Relaxed structures: HgTe

Hydrostatic pressure was applied to HgTe. The atoms and the lattice relaxed at each pressure.

HgTe (P3121), at 1 GPa, relaxed in PBEsol (VASP):
{"group": "P3_121", "cell": {"a": 4.461, "c": 10.112}, "sites": [["Hg", "3a", 0, 0.6434, "2/3"], ["Te", "3b", 0, 0.5512, "1/6"]]}

HgTe (P3121), at 2 GPa, relaxed in PBEsol (VASP):
{"group": "P3_121", "cell": {"a": 4.412, "c": 10.063}, "sites": [["Hg", "3a", 0, 0.6465, "2/3"], ["Te", "3b", 0, 0.5597, "1/6"]]}

HgTe (P3121), at 3 GPa, relaxed in PBEsol (VASP):
{"group": "P3_121", "cell": {"a": 4.368, "c": 10.016}, "sites": [["Hg", "3a", 0, 0.6504, "2/3"], ["Te", "3b", 0, 0.5683, "1/6"]]}

HgTe (P3121), at 4 GPa, relaxed in PBEsol (VASP):
{"group": "P3_121", "cell": {"a": 4.327, "c": 9.97}, "sites": [["Hg", "3a", 0, 0.6545, "2/3"], ["Te", "3b", 0, 0.5771, "1/6"]]}
